Relaxed structures: MgIrGe

Films of MgIrGe with (10-10) faces were cut to different thicknesses. Each has the bulk's composition, and bare surfaces. Indices refer to the conventional cell of the ordered crystal (P-62m). The in-plane lattice was held at the bulk's, and all atoms relaxed.

The (10-10) surface of MgIrGe (P-62m), 5.7 Å film, relaxed in r2SCAN (VASP):
9
Lattice="3.8043 0 0 0 6.588 0 0 0 17.6808" pbc="T T F"
Mg 0 2.142 6.483
Ge 1.902 6.46 6.833
Ir 1.902 4.12 7.446
Ir 1.902 1.5 8.84
Ge 0 3.293 8.84
Mg 0 5.995 8.84
Ir 1.902 4.12 10.235
Ge 1.902 6.46 10.848
Mg 0 2.142 11.198

The (10-10) surface of MgIrGe (P-62m), 5.7 Å film, relaxed in PBEsol (VASP):
9
Lattice="3.8022 0 0 0 6.5703 0 0 0 17.6808" pbc="T T F"
Mg 0 2.195 6.427
Ge 1.901 6.439 6.843
Ir 1.901 4.094 7.453
Ir 1.901 1.485 8.84
Ge 0 3.245 8.84
Mg 0 5.951 8.84
Ir 1.901 4.094 10.228
Ge 1.901 6.439 10.838
Mg 0 2.195 11.254

The (10-10) surface of MgIrGe (P-62m), 11.4 Å film, relaxed in r2SCAN (VASP):
18
Lattice="3.8043 0 0 0 6.588 0 0 0 23.3691" pbc="T T F"
Mg 0 2.162 6.492
Ge 1.902 6.491 6.785
Ir 1.902 4.166 7.49
Mg 0 6.002 8.737
Ir 1.902 1.557 8.781
Ge 0 3.289 8.861
Ir 1.902 4.095 10.343
Ge 1.902 6.559 10.698
Mg 0 1.913 11.176
Mg 0 5.207 12.193
Ge 1.902 3.265 12.671
Ir 1.902 0.801 13.026
Ge 0 6.583 14.508
Mg 0 2.708 14.632
Ir 1.902 4.851 14.588
Ir 1.902 0.872 15.879
Ge 1.902 3.197 16.584
Mg 0 5.456 16.877

The (10-10) surface of MgIrGe (P-62m), 11.4 Å film, relaxed in PBEsol (VASP):
18
Lattice="3.8022 0 0 0 6.5703 0 0 0 23.3691" pbc="T T F"
Mg 0 2.191 6.476
Ge 1.901 6.474 6.791
Ir 1.901 4.15 7.507
Mg 0 5.984 8.741
Ir 1.901 1.555 8.789
Ge 0 3.27 8.871
Ir 1.901 4.076 10.344
Ge 1.901 6.536 10.697
Mg 0 1.9 11.183
Mg 0 5.185 12.186
Ge 1.901 3.251 12.672
Ir 1.901 0.791 13.025
Ge 0 6.555 14.498
Mg 0 2.699 14.628
Ir 1.901 4.841 14.58
Ir 1.901 0.865 15.862
Ge 1.901 3.189 16.578
Mg 0 5.476 16.893

The (10-10) surface of MgIrGe (P-62m), 17.1 Å film, relaxed in r2SCAN (VASP):
27
Lattice="3.8043 0 0 0 6.588 0 0 0 29.0574" pbc="T T F"
Mg 0 2.145 6.475
Ge 1.902 6.495 6.783
Ir 1.902 4.163 7.467
Mg 0 6.003 8.745
Ir 1.902 1.557 8.776
Ge 0 3.288 8.838
Ir 1.902 4.102 10.309
Ge 1.902 6.565 10.707
Mg 0 1.92 11.169
Mg 0 5.235 12.192
Ge 1.902 3.292 12.638
Ir 1.902 0.838 13.064
Ge 0 0 14.529
Mg 0 2.701 14.529
Ir 1.902 4.914 14.529
Ir 1.902 0.838 15.993
Ge 1.902 3.292 16.419
Mg 0 5.235 16.865
Mg 0 1.92 17.888
Ge 1.902 6.565 18.35
Ir 1.902 4.102 18.749
Ge 0 3.288 20.22
Ir 1.902 1.557 20.282
Mg 0 6.003 20.313
Ir 1.902 4.163 21.59
Ge 1.902 6.495 22.274
Mg 0 2.145 22.582

The (10-10) surface of MgIrGe (P-62m), 17.1 Å film, relaxed in PBEsol (VASP):
27
Lattice="3.8022 0 0 0 6.5703 0 0 0 29.0574" pbc="T T F"
Mg 0 2.181 6.465
Ge 1.901 6.48 6.8
Ir 1.901 4.15 7.496
Ir 1.901 1.557 8.798
Mg 0 5.987 8.76
Ge 0 3.271 8.86
Ir 1.901 4.087 10.322
Ge 1.901 6.543 10.721
Mg 0 1.908 11.185
Mg 0 5.213 12.194
Ge 1.901 3.277 12.647
Ir 1.901 0.83 13.075
Mg 0 2.692 14.529
Ir 1.901 4.901 14.529
Ge 0 6.564 14.529
Ir 1.901 0.83 15.982
Ge 1.901 3.277 16.41
Mg 0 5.213 16.863
Mg 0 1.908 17.872
Ge 1.901 6.543 18.337
Ir 1.901 4.087 18.735
Ge 0 3.271 20.198
Ir 1.901 1.557 20.259
Mg 0 5.987 20.298
Ir 1.901 4.15 21.562
Ge 1.901 6.48 22.257
Mg 0 2.181 22.592

The (10-10) surface of MgIrGe (P-62m), 22.8 Å film, relaxed in r2SCAN (VASP):
36
Lattice="3.8043 0 0 0 6.588 0 0 0 34.7456" pbc="T T F"
Mg 0 2.144 6.47
Ge 1.902 6.492 6.764
Ir 1.902 4.164 7.458
Mg 0 6.005 8.727
Ir 1.902 1.558 8.761
Ge 0 3.29 8.831
Ir 1.902 4.102 10.301
Ge 1.902 6.564 10.691
Mg 0 1.919 11.16
Mg 0 5.231 12.179
Ge 1.902 3.288 12.631
Ir 1.902 0.833 13.044
Mg 0 2.704 14.533
Ir 1.902 4.913 14.525
Ge 0 6.586 14.511
Ir 1.902 0.844 15.962
Ge 1.902 3.297 16.427
Mg 0 5.238 16.861
Mg 0 1.944 17.885
Ge 1.902 0.003 18.319
Ir 1.902 4.138 18.783
Ir 1.902 1.619 20.221
Ge 0 3.292 20.234
Mg 0 5.998 20.213
Ir 1.902 4.127 21.701
Ge 1.902 6.582 22.114
Mg 0 1.937 22.567
Mg 0 5.213 23.586
Ge 1.902 3.27 24.054
Ir 1.902 0.808 24.444
Ge 0 6.584 25.915
Mg 0 2.711 26.019
Ir 1.902 4.852 25.984
Ir 1.902 0.87 27.287
Ge 1.902 3.198 27.981
Mg 0 5.438 28.275

The (10-10) surface of MgIrGe (P-62m), 22.8 Å film, relaxed in PBEsol (VASP):
36
Lattice="3.8022 0 0 0 6.5703 0 0 0 34.7456" pbc="T T F"
Mg 0 2.183 6.47
Ge 1.901 6.485 6.801
Ir 1.901 4.154 7.5
Ir 1.901 1.561 8.798
Mg 0 5.991 8.757
Ge 0 3.275 8.863
Ir 1.901 4.088 10.328
Ge 1.901 6.544 10.716
Mg 0 1.91 11.187
Mg 0 5.209 12.192
Ge 1.901 3.275 12.653
Ir 1.901 0.825 13.068
Mg 0 2.695 14.544
Ir 1.901 4.9 14.54
Ge 0 6.563 14.523
Ir 1.901 0.835 15.965
Ge 1.901 3.281 16.431
Mg 0 5.215 16.867
Mg 0 1.929 17.879
Ge 1.901 6.566 18.315
Ir 1.901 4.12 18.781
Ir 1.901 1.615 20.206
Ge 0 3.278 20.223
Mg 0 5.98 20.202
Ir 1.901 4.11 21.677
Ge 1.901 6.56 22.093
Mg 0 1.924 22.553
Mg 0 5.195 23.559
Ge 1.901 3.259 24.029
Ir 1.901 0.802 24.418
Ir 1.901 4.846 25.948
Ge 0 6.561 25.883
Mg 0 2.706 25.988
Ir 1.901 0.869 27.245
Ge 1.901 3.2 27.945
Mg 0 5.468 28.276
